Relaxed structures: TiFeO3

The amount of Mn in TiFeO3 was varied, by putting it in place of one Ti atom in cells of 40 and 20 atoms. In each cell the atoms and the lattice relaxed.

Mn substituting for Ti in TiFeO3 (R-3), 12.5% Mn, spin-polarized, relaxed in PBEsol (VASP):
{"group": "R3", "cell": {"a": 10.01, "c": 13.878}, "sites": [["Fe", "3a", 0, 0, 0.1461], ["Fe", "3a", 0, 0, 0.8516], ["Fe", "9b", 0.0066, 0.506, 0.1499], ["Fe", "9b", 0.1661, 0.8291, 0.1851], ["Mn", "3a", 0, 0, 0.6585], ["O", "9b", 0, 0.1543, 0.7469], ["O", "9b", 0.0076, 0.1824, 0.079], ["O", "9b", 0.008, 0.6582, 0.7465], ["O", "9b", 0.0145, 0.844, 0.5883], ["O", "9b", 0.0148, 0.3395, 0.5857], ["O", "9b", 0.1583, 0.1519, 0.2522], ["O", "9b", 0.1595, 0.6767, 0.5857], ["O", "9b", 0.1738, 0.4912, 0.0792], ["Ti", "3a", 0, 0, 0.3499], ["Ti", "9b", 0.0016, 0.5004, 0.6478], ["Ti", "9b", 0.0066, 0.5028, 0.3507]]}

Mn substituting for Ti in TiFeO3 (R-3), 25% Mn, spin-polarized, relaxed in PBEsol (VASP):
20
Lattice="2.4957 4.3227 0 2.4957 -4.3227 0 2.4957 1.4409 -9.2368" pbc="T T T"
Ti 4.991 0 -9.063
O 3.297 -0.128 -8.152
O 5.727 1.532 -8.152
O 3.454 2.919 -8.152
Fe 2.496 1.441 -7.192
Fe 4.991 2.882 -6.699
O 4.271 -1.519 -5.735
O 4.036 1.383 -5.735
O 4.172 4.458 -5.735
Ti 4.991 0 -4.877
Ti 2.496 1.441 -4.343
O 3.308 -3.012 -3.507
O 3.45 0.048 -3.507
O 3.224 2.964 -3.507
Fe 2.496 -1.441 -2.532
Fe 4.991 0 -2.009
O 4.06 -1.53 -1.112
O 1.791 -0.041 -1.112
O 4.132 1.571 -1.112
Mn 2.496 1.441 -0.136

Mn substituting for Ti in TiFeO3 (R-3), 25% Mn, spin-polarized, relaxed in r2SCAN (VASP):
20
Lattice="2.5251 4.3737 0 2.5251 -4.3737 0 2.5251 1.4579 -9.1691" pbc="T T T"
Ti 5.05 0 -9.026
O 3.346 -0.134 -8.09
O 5.787 1.543 -8.09
O 3.493 2.964 -8.09
Fe 2.525 1.458 -7.149
Fe 5.05 2.916 -6.656
O 4.321 -1.525 -5.697
O 4.094 1.394 -5.697
O 4.211 4.505 -5.697
Ti 5.05 0 -4.825
Ti 2.525 1.458 -4.329
O 3.36 -3.046 -3.479
O 3.484 0.059 -3.479
O 3.257 2.987 -3.479
Fe 2.525 -1.458 -2.515
Fe 5.05 0 -1.992
O 4.119 -1.552 -1.096
O 1.81 -0.031 -1.096
O 4.172 1.582 -1.096
Mn 2.525 1.458 -0.115
